Relaxed structures: Cu4In2Sn

Hydrostatic pressure was applied to Cu4In2Sn. The atoms and the lattice relaxed at each pressure.

Cu4In2Sn (R-3m), unstable to distortion according to a learned potential, relaxed in r2SCAN (VASP):
{"group": "R-3m", "cell": {"a": 3.258, "c": 40.065}, "sites": [["Cu", "6c", 0, 0, 0.1479], ["Cu", "6c", 0, 0, 0.383], ["In", "6c", 0, 0, 0.234], ["Sn", "3a", 0, 0, 0]]}

Cu4In2Sn (R-3m), unstable to distortion according to a learned potential, relaxed in PBEsol (VASP):
{"group": "R-3m", "cell": {"a": 3.173, "c": 40.956}, "sites": [["Cu", "6c", 0, 0, 0.1471], ["Cu", "6c", 0, 0, 0.3826], ["In", "6c", 0, 0, 0.2348], ["Sn", "3a", 0, 0, 0]]}

Cu4In2Sn (R-3m), at 3 GPa, relaxed in r2SCAN (VASP):
{"group": "R-3m", "cell": {"a": 3.141, "c": 41.246}, "sites": [["Cu", "6c", 0, 0, 0.1471], ["Cu", "6c", 0, 0, 0.3825], ["In", "6c", 0, 0, 0.2349], ["Sn", "3a", 0, 0, 0]]}

Cu4In2Sn (R-3m), at 3 GPa, relaxed in PBEsol (VASP):
{"group": "R-3m", "cell": {"a": 3.086, "c": 41.649}, "sites": [["Cu", "6c", 0, 0, 0.1467], ["Cu", "6c", 0, 0, 0.3824], ["In", "6c", 0, 0, 0.2351], ["Sn", "3a", 0, 0, 0]]}

Cu4In2Sn (R-3m), at 6 GPa, relaxed in r2SCAN (VASP):
{"group": "R-3m", "cell": {"a": 3.075, "c": 41.628}, "sites": [["Cu", "6c", 0, 0, 0.1468], ["Cu", "6c", 0, 0, 0.3824], ["In", "6c", 0, 0, 0.2351], ["Sn", "3a", 0, 0, 0]]}

Cu4In2Sn (R-3m), at 6 GPa, relaxed in PBEsol (VASP):
{"group": "R-3m", "cell": {"a": 3.041, "c": 41.677}, "sites": [["Cu", "6c", 0, 0, 0.1466], ["Cu", "6c", 0, 0, 0.3825], ["In", "6c", 0, 0, 0.2352], ["Sn", "3a", 0, 0, 0]]}

Cu4In2Sn (R-3m), at 12 GPa, relaxed in r2SCAN (VASP) (doubtful: two programs disagree under PBEsol):
{"group": "R-3m", "cell": {"a": 3.002, "c": 41.608}, "sites": [["Cu", "6c", 0, 0, 0.1466], ["Cu", "6c", 0, 0, 0.3824], ["In", "6c", 0, 0, 0.2352], ["Sn", "3a", 0, 0, 0]]}

Cu4In2Sn (R-3m), at 12 GPa, relaxed in PBEsol (VASP) (doubtful: two programs disagree under PBEsol):
{"group": "R-3m", "cell": {"a": 2.975, "c": 41.551}, "sites": [["Cu", "6c", 0, 0, 0.1464], ["Cu", "6c", 0, 0, 0.3825], ["In", "6c", 0, 0, 0.2353], ["Sn", "3a", 0, 0, 0]]}
